Computed properties of Co2AuSn (P4/mmm)

This crystal was derived from Cu2InSn (C2/m; itself made from In by substitution) by replacing In by Au, then replacing Cu by Co.

We optimised the atoms and lattice with plane-wave PBEsol in VASP, keeping the symmetry. We then ran SCAN (VASP) on the result. For comparison we relaxed it with the machine-learned potential MACE-MPA-0.

Computing times, on virtual CPUs of a shared Intel Xeon server
Method | k-points | One run
PBEsol (VASP) | 10×10×10 | 2.5 min on 1 CPU
SCAN (VASP) | 10×10×10 | 79 min on 2 CPUs
MACE-MPA-0 | n/a | under 1 s on 1 CPU
One run is the wall time to compute the 4-atom cell from scratch, at fixed geometry with those k-points, plus any analysis of its bands, orbitals and charges, which differs between methods.

The Fermi velocity is from interpolated bands, which at times puts it 10 to 20% too low. The density of states is a broadened average over interpolated bands, and can be 20% or more from the value at the Fermi level itself. Bulk Co2AuSn was computed with parallel spins. At its relaxed geometry under PBEsol, the lower of two antiparallel starts ends about 35 meV per magnetic atom higher, and no other order was tried.

The crystal is tetragonal (P4/mmm). Its primitive cell in JSON:
{"lattice_angstrom": [[2.8246, -2.8252, 0.0601], [2.8246, 2.8252, 0.0601], [-0.0747, 0.0, 3.5125]], "species": ["Co", "Co", "Au", "Sn"], "fractional": [[0.5, 0.0, 0.0], [0.0, 0.5, 0.0], [0.5, 0.5, 0.5], [0.0, 0.0, 0.5]]}

Formation energy (eV/atom): PBEsol gives 0.077, MACE-MPA-0 gives 0.150
Spin moment per atom (μB): PBEsol gives 0.30, SCAN gives 0.71
Volume per atom (Å³): PBEsol gives 14.02, MACE-MPA-0 gives 14.72
Bulk modulus (GPa): MACE-MPA-0 gives 131
Density of states at E_F (states/eV per atom): PBEsol gives 0.81, SCAN gives 0.65
Mean Fermi velocity (10⁵ m/s): PBEsol gives 2.0, SCAN gives 4.0

It has no band gap in PBEsol, and the states at the Fermi level are mainly Co d.

At 0 K, MACE-MPA-0 finds no imaginary vibration in a supercell of 32 atoms. In PBEsol it is unstable against its elements.